Relaxed structures: Li2BrI

One point defect at a time was put into Li2BrI: Br vacancy; Li vacancy (next to 3 Br and 1 I). The perfect cell has 36 atoms. Its lattice was held, and the atoms relaxed.

Li2BrI (P3m1), relaxed in PBEsol (GPAW):
{"group": "P3m1", "cell": {"a": 4.343, "c": 6.961}, "sites": [["Br", "1a", 0, 0, 0.5066], ["I", "1b", "1/3", "2/3", 0.9989], ["Li", "1a", 0, 0, 0.1461], ["Li", "1b", "1/3", "2/3", 0.5984]]}

A neutral Br vacancy in Li2BrI (P3m1), 36-atom cell, spin-polarized, relaxed in PBEsol (GPAW):
{"group": "R3m", "cell": {"a": 13.028, "c": 20.882}, "sites": [["Br", "3a", 0, 0, 0.1673], ["Br", "3a", 0, 0, 0.5035], ["Br", "18c", 0.0006, 0.3349, 0.8352], ["I", "9b", 0.218, 0.109, 0.67], ["I", "9b", 0.2208, 0.1104, 0.9956], ["I", "9b", 0.2216, 0.1108, 0.3329], ["Li", "3a", 0, 0, 0.0469], ["Li", "3a", 0, 0, 0.3833], ["Li", "3a", 0, 0, 0.7279], ["Li", "9b", 0.2216, 0.1108, 0.8617], ["Li", "9b", 0.2216, 0.1108, 0.5354], ["Li", "9b", 0.2217, 0.1109, 0.1997], ["Li", "18c", 0.0019, 0.3347, 0.7147]]}

A neutral Li vacancy (next to 3 Br and 1 I) in Li2BrI (P3m1), 36-atom cell, relaxed in PBEsol (GPAW):
{"group": "R3m", "cell": {"a": 13.028, "c": 20.882}, "sites": [["Br", "9b", 0.0979, 0.5489, 0.3922], ["Br", "9b", 0.1105, 0.2211, 0.3914], ["Br", "9b", 0.1106, 0.5553, 0.7246], ["I", "3a", 0, 0, 0.2203], ["I", "3a", 0, 0, 0.554], ["I", "3a", 0, 0, 0.8818], ["I", "18c", 0.0003, 0.3345, 0.2214], ["Li", "3a", 0, 0, 0.0849], ["Li", "3a", 0, 0, 0.4205], ["Li", "9b", 0.1082, 0.2164, 0.9388], ["Li", "9b", 0.1105, 0.2211, 0.6099], ["Li", "9b", 0.111, 0.5555, 0.9392], ["Li", "18c", 0.0001, 0.3357, 0.4195]]}
